Relaxed structures: LuCoMnO4

Biaxial strain was applied to LuCoMnO4 in the (0001) plane. Positive strain is tensile. Indices refer to the conventional cell of the ordered crystal (R3m). The atoms and the rest of the lattice relaxed, so that the only stress is the imposed one.

LuCoMnO4 (R3m), -1.5% biaxial strain in the (0001) plane, spin-polarized, relaxed in PBE (VASP):
{"group": "R3m", "cell": {"a": 3.397, "c": 25.152}, "sites": [["Co", "3a", 0, 0, 0.7832], ["Lu", "3a", 0, 0, 0.997], ["Mn", "3a", 0, 0, 0.2123], ["O", "3a", 0, 0, 0.1356], ["O", "3a", 0, 0, 0.289], ["O", "3a", 0, 0, 0.705], ["O", "3a", 0, 0, 0.878]]}

LuCoMnO4 (R3m), -3% biaxial strain in the (0001) plane, spin-polarized, relaxed in PBE (VASP):
{"group": "R3m", "cell": {"a": 3.345, "c": 25.521}, "sites": [["Co", "3a", 0, 0, 0.7825], ["Lu", "3a", 0, 0, 0.997], ["Mn", "3a", 0, 0, 0.2125], ["O", "3a", 0, 0, 0.1363], ["O", "3a", 0, 0, 0.2884], ["O", "3a", 0, 0, 0.7053], ["O", "3a", 0, 0, 0.878]]}

LuCoMnO4 (R3m), -4.5% biaxial strain in the (0001) plane, spin-polarized, relaxed in PBE (VASP):
{"group": "R3m", "cell": {"a": 3.294, "c": 25.897}, "sites": [["Co", "3a", 0, 0, 0.2181], ["Lu", "3a", 0, 0, 0.003], ["Mn", "3a", 0, 0, 0.7874], ["O", "3a", 0, 0, 0.1219], ["O", "3a", 0, 0, 0.2944], ["O", "3a", 0, 0, 0.7121], ["O", "3a", 0, 0, 0.863]]}

LuCoMnO4 (R3m), -4.5% biaxial strain in the (0001) plane, other dimensions held, spin-polarized, relaxed in PBE (VASP):
{"group": "R3m", "cell": {"a": 3.294, "c": 24.774}, "sites": [["Co", "3a", 0, 0, 0.217], ["Lu", "3a", 0, 0, 0.0027], ["Mn", "3a", 0, 0, 0.7879], ["O", "3a", 0, 0, 0.1218], ["O", "3a", 0, 0, 0.2943], ["O", "3a", 0, 0, 0.7115], ["O", "3a", 0, 0, 0.8649]]}
